Relaxed structures: MnGe

In MnGe, every Mn atom was replaced by Ti, Cu or Re. Each began in the structure of MnGe, and the atoms and the lattice relaxed within its symmetry.

MnGe (P213), spin-polarized, relaxed in PBEsol (VASP):
{"group": "P2_13", "cell": {"a": 4.682}, "sites": [["Ge", "4a", 0.1567, 0.8433, 0.3433], ["Mn", "4a", 0.1375, 0.6375, 0.8625]]}

TiGe (P213), unstable to distortion according to a learned potential, relaxed in PBEsol (VASP):
{"group": "P2_13", "cell": {"a": 5.03}, "sites": [["Ge", "4a", 0.157, 0.843, 0.343], ["Ti", "4a", 0.1424, 0.6424, 0.8576]]}

CuGe (P213), unstable to distortion according to a learned potential, relaxed in PBEsol (VASP):
{"group": "P2_13", "cell": {"a": 4.882}, "sites": [["Cu", "4a", 0.1533, 0.6533, 0.8467], ["Ge", "4a", 0.1528, 0.8472, 0.3472]]}

CuGe (P213), unstable to distortion according to a learned potential, relaxed in r2SCAN (VASP):
{"group": "P2_13", "cell": {"a": 4.905}, "sites": [["Cu", "4a", 0.1525, 0.6525, 0.8475], ["Ge", "4a", 0.1523, 0.8477, 0.3477]]}

ReGe (P213), relaxed in PBEsol (VASP):
{"group": "P2_13", "cell": {"a": 4.886}, "sites": [["Ge", "4a", 0.1564, 0.8436, 0.3436], ["Re", "4a", 0.1334, 0.6334, 0.8666]]}

ReGe (P213), held on the lattice of MnGe, relaxed in PBEsol (VASP):
{"group": "P2_13", "cell": {"a": 4.682}, "sites": [["Ge", "4a", 0.1545, 0.8455, 0.3455], ["Re", "4a", 0.1401, 0.6401, 0.8599]]}

ReGe (P213), held on the lattice of MnGe, relaxed in r2SCAN (VASP):
{"group": "P2_13", "cell": {"a": 4.801}, "sites": [["Ge", "4a", 0.1555, 0.8445, 0.3445], ["Re", "4a", 0.1361, 0.6361, 0.8639]]}
